Hf2MoTiO8 (P-42m)

This crystal was built from Hf2ZrTiO8 (P222; itself made from HfO2 by substitution) by replacing Zr by Mo.

We optimised the atoms and lattice with plane-wave PBEsol in VASP, keeping the symmetry. We then ran r2SCAN (VASP) and PBE (GPAW) on the result. For comparison we relaxed it with the machine-learned potential CHGNet 0.3.0.

Computing times, on virtual CPUs of a shared server
Method | k-points | One run
PBEsol (VASP) | 7×7×7 | not given
PBE (GPAW) | 7×7×7 | 5 min on 6 CPUs
r2SCAN (VASP) | 7×7×7 | not given
CHGNet 0.3.0 | n/a | under 1 s on 1 CPU
One run is the wall time to compute the 12-atom cell from scratch, at fixed geometry with those k-points, plus any analysis of its bands, orbitals and charges, which differs between methods.

The spins were started parallel, and another order may lie lower.

The crystal is tetragonal (P-42m). Its primitive cell in fractional coordinates:
a, b, c = 5.028, 4.904, 5.028 Å; α, β, γ = 90°, 90°, 90°
O 0.7061 0.2413 0.7061
O 0.2051 0.2679 0.7949
O 0.2939 0.2413 0.2939
O 0.7949 0.2679 0.2051
O 0.2939 0.7587 0.7061
O 0.7949 0.7321 0.7949
O 0.7061 0.7587 0.2939
O 0.2051 0.7321 0.2051
Ti 0.5 0 0.5
Mo 0 0 0
Hf 0 0.5 0.5
Hf 0.5 0.5 0

Hf has 8 O at 2.13 to 2.21 Å; Ti has 8 O at 1.88 to 2.47 Å; Mo has 8 O at 1.96 to 2.40 Å.

At 0 K, CHGNet 0.3.0 finds it unstable against strain.

Property | Method and value
Band gap (eV) | PBEsol gives 0.00, r2SCAN gives 0.53, PBE gives 0.11
Formation energy (eV/atom) | PBEsol gives −3.020
Spin moment per atom (μB) | PBEsol gives 0.17, r2SCAN gives 0.17, PBE gives 0.17
Volume per atom (Å³) | PBEsol gives 10.33, CHGNet 0.3.0 gives 10.85

It has no band gap in PBEsol. In Quantum ESPRESSO, PBEsol converged to another spin state.